Computed properties of RbZnAuS2 (Cmme)

RbZnAuS2 was derived from RbMgAuTe2 (Cmme) by replacing Te by S, then replacing Mg by Zn.

Structure relaxed by HSE06 in our DFT code. Relaxed separately: r2SCAN (our DFT code), r2SCAN+SOC (our DFT code) and the machine-learned potential MACE-MPA-0.

Computing times, on virtual CPUs of a shared AMD EPYC server
Method | k-points | One run
HSE06 (our DFT code) | 5×5×5 | 52 s on 4 CPUs
r2SCAN (our DFT code) | 5×5×5 | 58 s on 1 CPU
r2SCAN+SOC (our DFT code) | 5×5×5 | 64 s on 2 CPUs
MVS (VASP) | 5×5×5 | not given
RS-DDH (VASP) | 3×3×3 | not given
MACE-MPA-0 | n/a | under 1 s on 1 CPU
One run is the wall time to compute the 10-atom cell from scratch, at fixed geometry with those k-points, plus any analysis of its bands, orbitals and charges, which differs between methods. One run of RS-DDH (VASP) leaves out the run for its permittivity.

The formation energy's elemental references include the S8 molecule.

data_RbZnAuS2
_symmetry_space_group_name_H-M 'Cmme'
_symmetry_Int_Tables_number 67
_cell_length_a 6.168
_cell_length_b 13.286
_cell_length_c 6.338
_cell_angle_alpha 90
_cell_angle_beta 90
_cell_angle_gamma 90
loop_
_atom_site_label
_atom_site_fract_x
_atom_site_fract_y
_atom_site_fract_z
Zn1 0.25 0 0
Rb1 0 0.25 0.2501
S1 0 0.5995 0.1978
Au1 0 0 0.5

Band gap (eV): HSE06 gives 2.82, r2SCAN gives 2.24, r2SCAN+SOC gives 2.03
Formation energy (eV/atom): HSE06 gives −0.867, r2SCAN gives −0.925, r2SCAN+SOC gives −0.918, MACE-MPA-0 gives −0.772
Volume per atom (Å³): HSE06 gives 25.97, r2SCAN gives 25.22, r2SCAN+SOC gives 25.15, MACE-MPA-0 gives 27.16
Bulk modulus (GPa): MACE-MPA-0 gives 22
Harmonic-mean electron mass (m_e): r2SCAN+SOC gives 0.429
Shear modulus (GPa): MACE-MPA-0 gives 6
Debye temperature from elasticity (K): MACE-MPA-0 gives 126
Highest TO phonon at Γ (cm⁻¹): HSE06 gives 337, r2SCAN gives 335, MACE-MPA-0 gives 325

In HSE06 the gap is direct.

At 0 K, HSE06 finds no imaginary vibration at the zone centre.